Relaxed structures: FePtPdNi

Hydrostatic pressure was applied to FePtPdNi. The atoms and the lattice relaxed at each pressure.

FePtPdNi (Pmmm), at 4 GPa, spin-polarized, relaxed in PBE (VASP):
{"group": "Pmmm", "cell": {"a": 3.647, "b": 3.82, "c": 3.843}, "sites": [["Fe", "1a", 0, 0, 0], ["Ni", "1g", 0, 0.5, 0.5], ["Pd", "1d", 0.5, 0, 0.5], ["Pt", "1f", 0.5, 0.5, 0]]}

FePtPdNi (Pmmm), at 8 GPa, spin-polarized, relaxed in PBE (VASP):
{"group": "Pmmm", "cell": {"a": 3.623, "b": 3.798, "c": 3.821}, "sites": [["Fe", "1a", 0, 0, 0], ["Ni", "1g", 0, 0.5, 0.5], ["Pd", "1d", 0.5, 0, 0.5], ["Pt", "1f", 0.5, 0.5, 0]]}

FePtPdNi (Pmmm), at 16 GPa, spin-polarized, relaxed in PBE (VASP):
{"group": "Pmmm", "cell": {"a": 3.58, "b": 3.761, "c": 3.782}, "sites": [["Fe", "1a", 0, 0, 0], ["Ni", "1g", 0, 0.5, 0.5], ["Pd", "1d", 0.5, 0, 0.5], ["Pt", "1f", 0.5, 0.5, 0]]}
